Relaxed structures: CaInAl2As

In CaInAl2As, one Al atom in 12 (4-fold site) was replaced by Si, Zn or Pb. All runs used one cell of 30 atoms, in which the atoms and the lattice relaxed.

Si substituting for Al (4-fold site) in CaInAl2As (P3m1), 1 in 12, relaxed in PBE (VASP):
{"group": "P31m", "cell": {"a": 7.616, "c": 14.651}, "sites": [["Al", "1a", 0, 0, 0.8086], ["Al", "2b", "1/3", "2/3", 0.3073], ["Al", "2b", "1/3", "2/3", 0.8096], ["Al", "3c", 0, 0.3305, 0.688], ["Al", "3c", 0, 0.3415, 0.1846], ["As", "1a", 0, 0, 0.1351], ["As", "1a", 0, 0, 0.6235], ["As", "2b", "1/3", "2/3", 0.1244], ["As", "2b", "1/3", "2/3", 0.6272], ["Ca", "3c", 0, 0.6607, 0.5039], ["Ca", "3c", 0, 0.6701, 0.0066], ["In", "3c", 0, 0.3282, 0.3708], ["In", "3c", 0, 0.3334, 0.8745], ["Si", "1a", 0, 0, 0.3104]]}

Zn substituting for Al (4-fold site) in CaInAl2As (P3m1), 1 in 12, relaxed in PBE (VASP):
{"group": "P31m", "cell": {"a": 7.533, "c": 14.968}, "sites": [["Al", "1a", 0, 0, 0.8048], ["Al", "2b", "1/3", "2/3", 0.3082], ["Al", "2b", "1/3", "2/3", 0.8055], ["Al", "3c", 0, 0.3243, 0.1913], ["Al", "3c", 0, 0.3333, 0.6891], ["As", "1a", 0, 0, 0.1171], ["As", "1a", 0, 0, 0.6264], ["As", "2b", "1/3", "2/3", 0.1281], ["As", "2b", "1/3", "2/3", 0.6263], ["Ca", "3c", 0, 0.6642, 0.5058], ["Ca", "3c", 0, 0.6643, 0.0047], ["In", "3c", 0, 0.3274, 0.3739], ["In", "3c", 0, 0.3327, 0.8724], ["Zn", "1a", 0, 0, 0.3041]]}

Pb substituting for Al (4-fold site) in CaInAl2As (P3m1), 1 in 12, relaxed in PBE (VASP):
{"group": "P31m", "cell": {"a": 7.682, "c": 14.799}, "sites": [["Al", "1a", 0, 0, 0.186], ["Al", "2b", "1/3", "2/3", 0.1903], ["Al", "2b", "1/3", "2/3", 0.7066], ["Al", "3c", 0, 0.6608, 0.8172], ["Al", "3c", 0, 0.6635, 0.3106], ["As", "1a", 0, 0, 0.3681], ["As", "1a", 0, 0, 0.8745], ["As", "2b", "1/3", "2/3", 0.3715], ["As", "2b", "1/3", "2/3", 0.8822], ["Ca", "3c", 0, 0.3232, 0.4866], ["Ca", "3c", 0, 0.3281, 0.998], ["In", "3c", 0, 0.6309, 0.6262], ["In", "3c", 0, 0.6642, 0.1268], ["Pb", "1a", 0, 0, 0.6735]]}
